Relaxed structures: Al3P2As

In Al3P2As, one As atom in 4 (site 1 of 2) was replaced by S, Ge or Se. All runs used one cell of 24 atoms, in which the atoms and the lattice relaxed.

S substituting for As (site 1 of 2) in Al3P2As (P1), 1 in 4, relaxed in PBE (GPAW):
24
Lattice="-2.2983 -3.9336 6.4665 2.2963 -3.9105 -6.4532 10.1753 1.9638 -0.0609" pbc="T T T"
Al 2.293 -3.906 -6.378
P 5.677 -1.951 -4.055
P 2.304 -3.927 -4.011
Al 7.941 -1.952 -3.313
Al 4.565 -3.906 -3.229
As 7.921 -1.94 -0.857
As 1.161 -5.884 -0.817
P 4.514 -3.913 -0.827
S 1.142 -1.964 -0.823
P 4.479 -0.011 -0.847
Al 3.457 -5.88 0.027
Al 6.756 -3.908 0.017
Al 3.427 -1.963 -0.004
Al 6.698 -0.01 -0.004
Al 0.012 -3.923 0.089
P 6.775 -3.923 2.397
P 3.346 -1.967 2.376
P 6.748 -0.004 2.363
P 0.005 -3.915 2.451
Al 9.049 -3.923 3.103
Al 5.624 -1.961 3.124
Al 9.008 0.002 3.113
Al 2.263 -3.931 3.227
As 5.592 -1.992 5.59

Ge substituting for As (site 1 of 2) in Al3P2As (P1), 1 in 4, relaxed in PBE (GPAW):
24
Lattice="-2.308 -3.9093 6.4838 2.3046 -3.9079 -6.4842 10.3582 1.9589 -0.0073" pbc="T T T"
Al 2.275 -3.931 -6.397
P 5.758 -1.952 -4.057
P 2.322 -3.909 -4.023
Al 8.045 -1.95 -3.3
Al 4.615 -3.91 -3.237
As 1.178 -5.861 -0.819
As 8.055 -5.855 -0.82
P 4.604 -3.912 -0.826
Ge 1.239 -1.959 -0.848
As 8.028 -1.959 -0.827
P 4.623 0.011 -0.817
Al 3.507 -5.86 0.02
Al 6.815 -3.916 0.009
Al 3.521 -1.948 0.033
Al 6.842 0.012 0.021
Al 10.308 -1.924 0.072
P 6.88 -3.908 2.388
P 3.474 -1.952 2.444
P 6.899 0.003 2.411
P 0.015 -3.909 2.458
Al 9.16 -3.904 3.157
Al 5.749 -1.953 3.195
Al 9.187 0.004 3.174
Al 2.312 -3.902 3.25

Se substituting for As (site 1 of 2) in Al3P2As (P1), 1 in 4, spin-polarized, relaxed in PBE (GPAW):
24
Lattice="-2.2935 -3.9378 6.4648 2.2914 -3.9408 -6.4673 10.2313 1.9724 -0.0295" pbc="T T T"
P 2.308 -3.956 -4.013
P 5.698 -1.968 -4.048
Al 7.971 -1.971 -3.306
Al 4.58 -3.933 -3.232
As 1.181 -5.908 -0.831
P 4.539 -3.941 -0.829
Se 1.148 -1.97 -0.824
As 7.941 -1.956 -0.843
P 4.528 0.001 -0.832
Al 3.48 -5.907 0.025
Al 6.773 -3.931 0.013
Al 3.533 -1.971 0.035
Al 6.747 -0.003 0.017
Al 10.187 -5.83 0.065
Al -0.036 -4.014 0.097
P 6.798 -3.935 2.393
P 3.389 -1.969 2.411
P 6.795 0.004 2.389
P 0.014 -3.927 2.454
Al 9.085 -3.94 3.035
Al 5.672 -1.963 3.15
Al 9.062 0.004 3.141
Al 2.285 -3.943 3.231
As 5.636 -1.976 5.617
